Relaxed structures: InNO4

A uniaxial stress strained InNO4 along [11-20]. Positive strain is tensile. The atoms and the rest of the lattice relaxed, so that the only stress is the imposed one.

InNO4 (P3221), -1% uniaxial strain along [11-20], relaxed in PBE (VASP):
{"group": "C2", "cell": {"a": 7.699, "b": 4.39, "c": 11.06, "beta": 90.02}, "sites": [["In", "2a", 0, 0.5758, 0], ["In", "4c", 0.2135, 0.21, 0.6668], ["N", "2b", 0, 0.7526, 0.5], ["N", "4c", 0.1233, 0.1243, 0.1667], ["O", "4c", 0.0198, 0.5782, 0.3975], ["O", "4c", 0.0412, 0.2562, 0.8255], ["O", "4c", 0.1074, 0.8085, 0.1594], ["O", "4c", 0.1481, 0.9356, 0.5069], ["O", "4c", 0.1992, 0.2423, 0.0643], ["O", "4c", 0.221, 0.1807, 0.2689]]}

InNO4 (P3221), -2% uniaxial strain along [11-20], relaxed in PBE (VASP):
{"group": "C2", "cell": {"a": 7.718, "b": 4.346, "c": 11.09, "beta": 90.03}, "sites": [["In", "2a", 0, 0.5775, 0], ["In", "4c", 0.2137, 0.2079, 0.6668], ["N", "2b", 0, 0.7519, 0.5], ["N", "4c", 0.1231, 0.1251, 0.1668], ["O", "4c", 0.019, 0.5765, 0.3976], ["O", "4c", 0.0409, 0.2568, 0.8253], ["O", "4c", 0.108, 0.8068, 0.1597], ["O", "4c", 0.1478, 0.9366, 0.5063], ["O", "4c", 0.1988, 0.2432, 0.0644], ["O", "4c", 0.2215, 0.1825, 0.2686]]}

InNO4 (P3221), -3% uniaxial strain along [11-20], relaxed in PBE (VASP):
{"group": "C2", "cell": {"a": 7.736, "b": 4.302, "c": 11.123, "beta": 90.05}, "sites": [["In", "2a", 0, 0.5792, 0], ["In", "4c", 0.2138, 0.2064, 0.6667], ["N", "2b", 0, 0.7514, 0.5], ["N", "4c", 0.1229, 0.1256, 0.1668], ["O", "4c", 0.0182, 0.5751, 0.3976], ["O", "4c", 0.0407, 0.2572, 0.8252], ["O", "4c", 0.1084, 0.8048, 0.1601], ["O", "4c", 0.1475, 0.9378, 0.5058], ["O", "4c", 0.1982, 0.2437, 0.0644], ["O", "4c", 0.2217, 0.1841, 0.2683]]}

InNO4 (P3221), -3% uniaxial strain along [11-20], other dimensions held, relaxed in PBE (VASP):
{"group": "C2", "cell": {"a": 7.681, "b": 4.302, "c": 11.032, "beta": 90.0}, "sites": [["In", "2a", 0, 0.5811, 0], ["In", "4c", 0.2117, 0.2071, 0.6666], ["N", "2b", 0, 0.7455, 0.5], ["N", "4c", 0.1262, 0.1281, 0.1667], ["O", "4c", 0.0184, 0.5691, 0.3971], ["O", "4c", 0.0388, 0.2594, 0.8262], ["O", "4c", 0.1108, 0.8073, 0.1605], ["O", "4c", 0.148, 0.9326, 0.5054], ["O", "4c", 0.2023, 0.2462, 0.0639], ["O", "4c", 0.2246, 0.187, 0.2689]]}
